Relaxed structures: GeSc2Se2Te2

A uniaxial stress strained GeSc2Se2Te2 along [001]. Positive strain is tensile. Indices refer to the conventional cell of the ordered crystal (Imm2). The atoms and the rest of the lattice relaxed, so that the only stress is the imposed one.

GeSc2Se2Te2 (Imm2), -1% uniaxial strain along [001], relaxed in PBE (VASP):
{"group": "Imm2", "cell": {"a": 5.666, "b": 5.816, "c": 11.268}, "sites": [["Ge", "2a", 0, 0, 0.0207], ["Sc", "2a", 0, 0, 0.4917], ["Sc", "2b", 0, 0.5, 0.7545], ["Se", "2a", 0, 0, 0.2548], ["Se", "2b", 0, 0.5, 0.9918], ["Te", "2a", 0, 0, 0.7438], ["Te", "2b", 0, 0.5, 0.4928]]}

GeSc2Se2Te2 (Imm2), -2% uniaxial strain along [001], relaxed in PBE (VASP):
{"group": "Imm2", "cell": {"a": 5.673, "b": 5.824, "c": 11.154}, "sites": [["Ge", "2a", 0, 0, 0.0183], ["Sc", "2a", 0, 0, 0.4917], ["Sc", "2b", 0, 0.5, 0.7548], ["Se", "2a", 0, 0, 0.2548], ["Se", "2b", 0, 0.5, 0.9937], ["Te", "2a", 0, 0, 0.745], ["Te", "2b", 0, 0.5, 0.4917]]}

GeSc2Se2Te2 (Imm2), -3% uniaxial strain along [001], relaxed in PBE (VASP):
{"group": "Imm2", "cell": {"a": 5.68, "b": 5.83, "c": 11.04}, "sites": [["Ge", "2a", 0, 0, 0.0167], ["Sc", "2a", 0, 0, 0.4918], ["Sc", "2b", 0, 0.5, 0.755], ["Se", "2a", 0, 0, 0.2546], ["Se", "2b", 0, 0.5, 0.9955], ["Te", "2a", 0, 0, 0.7459], ["Te", "2b", 0, 0.5, 0.4905]]}

GeSc2Se2Te2 (Imm2), -3% uniaxial strain along [001], other dimensions held, relaxed in PBE (VASP):
{"group": "Imm2", "cell": {"a": 5.659, "b": 5.809, "c": 11.04}, "sites": [["Ge", "2a", 0, 0, 0.017], ["Sc", "2a", 0, 0, 0.4919], ["Sc", "2b", 0, 0.5, 0.7549], ["Se", "2a", 0, 0, 0.2545], ["Se", "2b", 0, 0.5, 0.9956], ["Te", "2a", 0, 0, 0.746], ["Te", "2b", 0, 0.5, 0.4901]]}
